Computed properties of Sn5SSe8Te (P3m1)

This crystal was modelled from Pt5SSe8Te (P3m1; itself made from PtSe2 by substitution) by replacing Pt by Sn.

r2SCAN+D3(BJ): meta-GGA DFT (VASP), gave the structure
rev-vdW-DF2: plane-wave DFT (VASP), relaxed for itself
LDA: plane-wave DFT (Quantum ESPRESSO), at the r2SCAN+D3(BJ) geometry

Computing times, on virtual CPUs of a shared Intel Xeon server
Method | k-points | One run
r2SCAN+D3(BJ) (VASP) | 10×10×1 | not given
r2SCAN+D3(BJ) (GPAW) | 10×10×1 | 4.3 min on 8 CPUs
rev-vdW-DF2 (VASP) | 10×10×1 | not given
LDA (Quantum ESPRESSO) | 10×10×1 | not given
rSCAN (GPAW) | 10×10×1 | 4.6 min on 8 CPUs
One run is the wall time to compute the 15-atom cell from scratch, at fixed geometry with those k-points, plus any analysis of its bands, orbitals and charges, which differs between methods.

The formation energy's elemental references include the S8 molecule. The density of states is a broadened average over interpolated bands, and can be 20% or more from the value at the Fermi level itself.

The crystal is trigonal (P3m1). Its primitive cell in POSCAR format:
Sn5SSe8Te
1.0
1.9162 -3.3189 0
1.9162 3.3189 0
0 0 31.2848
S Se Te Sn
1 8 1 5
Direct
0.6667 0.3333 0.4463
0.3333 0.6667 0.1523
0.6667 0.3333 0.0542
0.3333 0.6667 0.3512
0.6667 0.3333 0.2528
0.3333 0.6667 0.5412
0.6667 0.3333 0.6419
0.3333 0.6667 0.9535
0.6667 0.3333 0.8561
0.3333 0.6667 0.7459
0 0 0.0039
0 0 0.2025
0 0 0.4011
0 0 0.5913
0 0 0.8058

Formation energy (eV/atom): r2SCAN+D3(BJ) gives −0.408, rev-vdW-DF2 gives −0.321
Volume per atom (Å³): r2SCAN+D3(BJ) gives 26.53, rev-vdW-DF2 gives 26.47
Density of states within 0.4 eV of E_F (states/eV per atom): r2SCAN+D3(BJ) gives 0.12, rev-vdW-DF2 gives 0.19, LDA gives 0.16

It has no band gap in r2SCAN+D3(BJ), and the states at the Fermi level are mainly Te p, Se p and Sn s.